Crystal record: BaSrCa4P2Bi2 (I4mm)

This crystal was built from BaCa2PSb (P4mm) by replacing 50% of the Ba by Sr in an ordered pattern, then replacing Sb by Bi.

VASP relaxed the cell in HSE06, with PBE PAW potentials (P, Ca_sv, Sr_sv, Ba_sv_GW, Bi_d), a 520 eV cutoff, Gaussian smearing of 0.02 eV, 25% exact exchange screened at 0.2 1/Å, and energies, forces and stresses corrected to twice the k-points along each axis by r2SCAN's change. A copy was also relaxed with r2SCAN (VASP) and the machine-learned potential PET-OMAD-S+D3(BJ).

Computing times, on virtual CPUs of a shared Intel Xeon server
Method | k-points | One run
HSE06 (VASP) | 2×2×2 | 4.8 min on 6 CPUs
r2SCAN (VASP) | 4×4×4 | 5.9 min on 2 CPUs
MS2 (VASP) | 4×4×4 | 3.7 min on 8 CPUs
DD-RSH-CAM (VASP) | 2×2×2 | 3.4 min on 6 CPUs
PET-OMAD-S+D3(BJ) | n/a | under 1 s on 1 CPU
One run is the wall time to compute the 10-atom cell from scratch, at fixed geometry with those k-points, plus any analysis of its bands, orbitals and charges, which differs between methods. One run of DD-RSH-CAM (VASP) leaves out the run for its permittivity. Semilocal runs correct the energies, forces and stresses of HSE06 (VASP) for a coarse k-mesh, and a single run's time leaves them out.

Spin-orbit coupling is left out of the properties listed below, though the crystal holds Bi. The formation energy's elemental references include orthorhombic P. The HSE06 k-mesh is coarse, which can put its gap about 0.05 eV off.

data_BaSrCa4P2Bi2
_symmetry_space_group_name_H-M 'I4mm'
_symmetry_Int_Tables_number 107
_cell_length_a 7.582
_cell_length_b 7.582
_cell_length_c 12.851
_cell_angle_alpha 90
_cell_angle_beta 90
_cell_angle_gamma 90
loop_
_atom_site_label
_atom_site_fract_x
_atom_site_fract_y
_atom_site_fract_z
P1 0 0 0.2654
P2 0 0 0.7792
Ca1 0.2513 0.2513 0.2252
Bi1 0 0.5 0.0656
Sr1 0 0 0.0083
Ba1 0 0 0.5031

At 0 K, PBEsol in the program VASP finds a vibration that is very soft or unstable.

Method | Band gap (eV) | Formation energy (eV/atom) | Volume per atom (Å³) | Harmonic-mean electron mass (m_e)
HSE06 | 1.60 | −1.086 | 36.94 | n/a
r2SCAN | 1.57 | −1.159 | 37.05 | 0.205
PET-OMAD-S+D3(BJ) | n/a | −0.980 | 33.50 | n/a

In HSE06 the gap is direct; the valence edge is mainly Bi p. AK13 in the program VASP disagrees on the harmonic-mean electron mass, giving 2.609 m_e. Local-orbital PBEsol+D3(BJ) in the program SIESTA disagrees on the band gap, giving 1.03 eV.